Relaxed structures: In5N3P2

In In5N3P2, every In atom was replaced by Al or Ga. Each began in the structure of In5N3P2, and the atoms and the lattice relaxed within its symmetry.

In5N3P2 (R-3m), relaxed in r2SCAN (our DFT code):
{"group": "R-3m", "cell": {"a": 3.496, "c": 44.369}, "sites": [["In", "3a", 0, 0, 0], ["In", "6c", 0, 0, 0.196], ["In", "6c", 0, 0, 0.4118], ["N", "3b", 0, 0, 0.5], ["N", "6c", 0, 0, 0.1076], ["P", "6c", 0, 0, 0.2947]]}

In5N3P2 (R-3m), relaxed in optPBE-vdW (VASP):
{"group": "R-3m", "cell": {"a": 3.54, "c": 45.46}, "sites": [["In", "3a", 0, 0, 0], ["In", "6c", 0, 0, 0.1957], ["In", "6c", 0, 0, 0.4125], ["N", "3b", 0, 0, 0.5], ["N", "6c", 0, 0, 0.1075], ["P", "6c", 0, 0, 0.2948]]}

In5N3P2 (R-3m), relaxed in r2SCAN+SOC (our DFT code):
{"group": "R-3m", "cell": {"a": 3.496, "c": 44.366}, "sites": [["In", "3a", 0, 0, 0], ["In", "6c", 0, 0, 0.196], ["In", "6c", 0, 0, 0.4118], ["N", "3b", 0, 0, 0.5], ["N", "6c", 0, 0, 0.1076], ["P", "6c", 0, 0, 0.2947]]}

Al5N3P2 (R-3m), relaxed in r2SCAN (our DFT code):
{"group": "R-3m", "cell": {"a": 3.047, "c": 40.67}, "sites": [["Al", "3a", 0, 0, 0], ["Al", "6c", 0, 0, 0.1951], ["Al", "6c", 0, 0, 0.4144], ["N", "3b", 0, 0, 0.5], ["N", "6c", 0, 0, 0.1099], ["P", "6c", 0, 0, 0.2929]]}

Al5N3P2 (R-3m), relaxed in PBEsol (our DFT code):
{"group": "R-3m", "cell": {"a": 3.037, "c": 40.917}, "sites": [["Al", "3a", 0, 0, 0], ["Al", "6c", 0, 0, 0.195], ["Al", "6c", 0, 0, 0.4148], ["N", "3b", 0, 0, 0.5], ["N", "6c", 0, 0, 0.1101], ["P", "6c", 0, 0, 0.2928]]}

Al5N3P2 (R-3m), relaxed in optPBE-vdW (VASP):
{"group": "R-3m", "cell": {"a": 3.08, "c": 41.031}, "sites": [["Al", "3a", 0, 0, 0], ["Al", "6c", 0, 0, 0.1951], ["Al", "6c", 0, 0, 0.4144], ["N", "3b", 0, 0, 0.5], ["N", "6c", 0, 0, 0.1098], ["P", "6c", 0, 0, 0.293]]}

Al5N3P2 (R-3m), relaxed in HSE06 (our DFT code):
{"group": "R-3m", "cell": {"a": 3.04, "c": 40.637}, "sites": [["Al", "3a", 0, 0, 0], ["Al", "6c", 0, 0, 0.195], ["Al", "6c", 0, 0, 0.4146], ["N", "3b", 0, 0, 0.5], ["N", "6c", 0, 0, 0.11], ["P", "6c", 0, 0, 0.2927]]}

Ga5N3P2 (R-3m), unstable to distortion according to a learned potential, relaxed in PBEsol (our DFT code):
{"group": "R-3m", "cell": {"a": 3.154, "c": 41.94}, "sites": [["Ga", "3a", 0, 0, 0], ["Ga", "6c", 0, 0, 0.1951], ["Ga", "6c", 0, 0, 0.4145], ["N", "3b", 0, 0, 0.5], ["N", "6c", 0, 0, 0.1085], ["P", "6c", 0, 0, 0.2943]]}

Ga5N3P2 (R-3m), unstable to distortion according to a learned potential, relaxed in optPBE-vdW (VASP):
{"group": "R-3m", "cell": {"a": 3.222, "c": 42.582}, "sites": [["Ga", "3a", 0, 0, 0], ["Ga", "6c", 0, 0, 0.195], ["Ga", "6c", 0, 0, 0.4146], ["N", "3b", 0, 0, 0.5], ["N", "6c", 0, 0, 0.1081], ["P", "6c", 0, 0, 0.2946]]}

Ga5N3P2 (R-3m), unstable to distortion according to a learned potential, relaxed in r2SCAN+SOC (our DFT code):
{"group": "R-3m", "cell": {"a": 3.168, "c": 41.731}, "sites": [["Ga", "3a", 0, 0, 0], ["Ga", "6c", 0, 0, 0.1952], ["Ga", "6c", 0, 0, 0.4141], ["N", "3b", 0, 0, 0.5], ["N", "6c", 0, 0, 0.1085], ["P", "6c", 0, 0, 0.2943]]}

Ga5N3P2 (R-3m), unstable to distortion according to a learned potential, relaxed in HSE06 (our DFT code):
{"group": "R-3m", "cell": {"a": 3.154, "c": 41.819}, "sites": [["Ga", "3a", 0, 0, 0], ["Ga", "6c", 0, 0, 0.1951], ["Ga", "6c", 0, 0, 0.4143], ["N", "3b", 0, 0, 0.5], ["N", "6c", 0, 0, 0.1089], ["P", "6c", 0, 0, 0.294]]}
